Relaxed structures: V2TaNb2C5

One point defect at a time was put into V2TaNb2C5: C vacancy (next to 2 Nb and 4 V); V vacancy; H interstitial. The perfect cell has 30 atoms. Its lattice was held, and the atoms relaxed.

V2TaNb2C5 (C2/m), relaxed in PBEsol:
{"group": "C2/m", "cell": {"a": 10.183, "b": 3.067, "c": 7.506, "beta": 119.53}, "sites": [["C", "2a", 0, 0, 0], ["C", "4i", 0.0953, 0.5, 0.3918], ["C", "4i", 0.1978, 0, 0.8102], ["Nb", "4i", 0.1949, 0, 0.2863], ["Ta", "2c", 0, 0, 0.5], ["V", "4i", 0.1088, 0.5, 0.9035]]}

A neutral C vacancy (next to 2 Nb and 4 V) in V2TaNb2C5 (C2/m), 30-atom cell, relaxed in PBEsol:
{"group": "C2/m", "cell": {"a": 10.183, "b": 9.2, "c": 7.506, "beta": 119.53}, "sites": [["C", "4g", 0, 0.3328, 0], ["C", "4i", 0.1006, 0.5, 0.3991], ["C", "4i", 0.1959, 0, 0.8126], ["C", "8j", 0.0936, 0.1659, 0.3887], ["C", "8j", 0.2001, 0.3348, 0.8126], ["Nb", "4i", 0.2034, 0, 0.2984], ["Nb", "8j", 0.1963, 0.332, 0.2897], ["Ta", "2c", 0, 0, 0.5], ["Ta", "4h", 0, 0.3318, 0.5], ["V", "4i", 0.1057, 0.5, 0.9076], ["V", "8j", 0.109, 0.1793, 0.8961]]}

A neutral C vacancy (next to 2 Nb and 4 V) in V2TaNb2C5 (C2/m), 30-atom cell, relaxed in r2SCAN:
{"group": "C2/m", "cell": {"a": 10.259, "b": 9.258, "c": 7.57, "beta": 119.52}, "sites": [["C", "4g", 0, 0.3326, 0], ["C", "4i", 0.1007, 0.5, 0.4003], ["C", "4i", 0.1962, 0, 0.811], ["C", "8j", 0.093, 0.166, 0.3889], ["C", "8j", 0.2004, 0.3345, 0.8115], ["Nb", "4i", 0.2027, 0, 0.2985], ["Nb", "8j", 0.1938, 0.3317, 0.2871], ["Ta", "2c", 0, 0, 0.5], ["Ta", "4h", 0, 0.3315, 0.5], ["V", "4i", 0.1099, 0.5, 0.908], ["V", "8j", 0.1109, 0.1787, 0.8961]]}

A neutral V vacancy in V2TaNb2C5 (C2/m), 30-atom cell, relaxed in PBEsol:
29
Lattice="5.0915 -4.6 0.0012 5.0915 4.6 0.0012 -3.7014 0 6.5294" pbc="T T T"
C 5.05 -1.576 0.017
C 5.05 1.576 0.017
V 3.59 -3.115 0.649
V 3.757 0 0.575
V 3.59 3.115 0.649
C 2.367 -1.544 1.225
C 2.367 1.544 1.225
C 7.469 0 1.293
Nb 0.922 0 1.828
Nb 6.008 -1.508 1.866
Nb 6.008 1.508 1.866
C 4.611 -3.082 2.564
C 4.611 0 2.558
C 4.611 3.082 2.564
Ta 3.247 -1.522 3.285
Ta 3.247 1.522 3.285
Ta -1.841 0 3.358
C 1.858 0 3.886
C 1.875 -3.066 3.977
C 1.875 3.066 3.977
Nb 0.531 -1.506 4.623
Nb 0.531 1.506 4.623
Nb 5.509 0 4.676
C 4.127 -1.562 5.294
C -0.965 0 5.326
C 4.127 1.562 5.294
V 2.823 -2.94 5.893
V 2.823 2.94 5.893
C 6.447 0 6.524

A neutral V vacancy in V2TaNb2C5 (C2/m), 30-atom cell, relaxed in r2SCAN:
29
Lattice="5.1295 -4.6292 0.0003 5.1295 4.6292 0.0003 -3.7302 0 6.587" pbc="T T T"
C 5.083 -1.592 0.019
C 5.083 1.592 0.019
V 3.78 0 0.564
V 3.588 -3.149 0.654
V 3.588 3.149 0.654
C 2.373 -1.558 1.241
C 2.373 1.558 1.241
C 7.521 0 1.331
Nb 0.903 0 1.826
Nb 6.034 -1.513 1.862
Nb 6.034 1.513 1.862
C 4.639 -3.101 2.591
C 4.638 0 2.581
C 4.639 3.101 2.591
Ta 3.272 -1.529 3.304
Ta 3.272 1.529 3.304
Ta -1.853 0 3.414
C 1.874 0 3.899
C 1.898 -3.082 4.013
C 1.898 3.082 4.013
Nb 0.564 -1.511 4.675
Nb 5.554 0 4.739
Nb 0.564 1.511 4.675
C 4.171 -1.58 5.327
C 4.171 1.58 5.327
C -0.962 0 5.369
V 2.876 -2.935 5.944
V 2.876 2.935 5.944
C 6.477 0 6.584

A neutral H interstitial in V2TaNb2C5 (C2/m), 30-atom cell, relaxed in PBEsol:
31
Lattice="5.0915 -4.6 0.0012 5.0915 4.6 0.0012 -3.7014 0 6.5294" pbc="T T T"
C 5.127 -1.553 0.022
C 0.018 -0.037 0.044
C 5.107 1.517 0.046
V 3.701 -3.032 0.671
V 3.663 -0.027 0.662
V 3.88 2.921 0.71
C 2.407 -1.555 1.267
C 7.493 -0.017 1.253
C 2.413 1.508 1.269
Nb 6.052 -1.555 1.902
Nb 0.959 -0.03 1.922
Nb 6.056 1.517 1.954
C 4.651 -3.088 2.603
C 4.652 -0.028 2.609
C 4.643 3.036 2.615
Ta 3.261 -1.56 3.273
Ta -1.818 -0.026 3.293
Ta 3.267 1.503 3.316
C 1.901 -3.089 3.991
C 1.896 -0.026 3.997
C 1.895 3.041 3.99
Nb 0.481 1.499 4.649
Nb 0.488 -1.542 4.678
Nb 5.64 -0.003 4.654
C 4.115 -1.593 5.319
C -0.961 -0.031 5.321
C 4.123 1.499 5.337
V 2.813 -3.2 5.937
V 2.602 0.102 5.969
V 2.876 3.064 5.954
H 4.212 -0.747 6.116

A neutral H interstitial in V2TaNb2C5 (C2/m), 30-atom cell, relaxed in r2SCAN:
31
Lattice="5.1295 -4.6292 0.0003 5.1295 4.6292 0.0003 -3.7302 0 6.587" pbc="T T T"
C 5.178 -1.551 0.019
C 0.022 -0.033 0.043
C 5.144 1.538 0.05
V 3.634 -3.098 0.695
V 3.658 -0.025 0.673
V 3.905 2.93 0.705
C 2.416 -1.562 1.289
C 7.539 -0.009 1.281
C 2.428 1.518 1.287
Nb 6.095 -1.545 1.881
Nb 0.952 -0.026 1.924
Nb 6.08 1.538 1.973
C 4.682 -3.105 2.629
C 4.68 -0.028 2.636
C 4.668 3.06 2.635
Ta 3.285 -1.57 3.292
Ta -1.833 -0.028 3.327
Ta 3.291 1.516 3.352
C 1.917 -3.113 4.024
C 1.923 -0.026 4.039
C 1.914 3.062 4.021
Nb 0.512 -1.549 4.75
Nb 5.706 -0.008 4.713
Nb 0.505 1.509 4.694
C 4.154 -1.626 5.331
C -0.953 -0.03 5.358
C 4.163 1.515 5.372
V 2.858 -3.246 5.988
V 2.668 0.188 6.032
V 2.925 3.091 6.019
H 4.212 -0.83 6.123
